Crystal record: Li2MgSi2O6 (R-3)

The starting structure is that of Na2MgC2O6 (R-3), with Na replaced by Li and C replaced by Si.

Method
The geometry is from PBE (Quantum ESPRESSO, 40 Ry cutoff) under symmetry constraints. Single-point runs followed with the hybrid HSE06@PBE (GPAW). Values from the machine-learned potential MACE-MPA-0 follow a separate relaxation.

Computing times, on virtual CPUs of a shared server
Method | k-points | One run
PBE (Quantum ESPRESSO) | 7×7×7 | 2.1 min on 2 CPUs
rSCAN (VASP) | 7×7×7 | not given
HSE06@PBE (GPAW) | 4×4×4 | not given
MACE-MPA-0 | n/a | under 1 s on 1 CPU
One run is the wall time to compute the 11-atom cell from scratch, at fixed geometry with those k-points, plus any analysis of its bands, orbitals and charges, which differs between methods.

A machine-learned potential finds that this structure, once disturbed, distorts and gains at least 182 meV per atom. The HSE06@PBE k-mesh misses a band edge, which was reached by a step of 0.09 eV along the PBE bands. In PBE, the valence edge lies off the points of symmetry and was only roughly located, which at times puts the hole mass 10% or more off.

Structure
data_Li2MgSi2O6
_symmetry_space_group_name_H-M 'R-3'
_symmetry_Int_Tables_number 148
_cell_length_a 5.067
_cell_length_b 5.067
_cell_length_c 15.725
_cell_angle_alpha 90
_cell_angle_beta 90
_cell_angle_gamma 120
loop_
_atom_site_label
_atom_site_fract_x
_atom_site_fract_y
_atom_site_fract_z
Li1 0 0 0.1936
O1 0.0269 0.3471 0.0781
Mg1 0 0 0
Si1 0 0 0.4017

Properties
Property | Method and value
Band gap (eV) | PBE gives 3.53, HSE06@PBE gives 5.28
Formation energy (eV/atom) | PBE gives −2.376, MACE-MPA-0 gives −2.499
Volume per atom (Å³) | PBE gives 10.59, MACE-MPA-0 gives 10.69
Harmonic-mean electron mass (m_e) | PBE gives 0.446
Harmonic-mean hole mass (m_e) | PBE gives 2.78

In PBE the gap is indirect; the valence edge is mainly O p. The force field rigid-ion Morse disagrees on the volume per atom, giving 9.47 Å³. Local-orbital LDA in the program SIESTA has no result, as it relaxes the crystal to another structure.

Stability
At 0 K, MACE-MPA-0 finds it unstable against strain.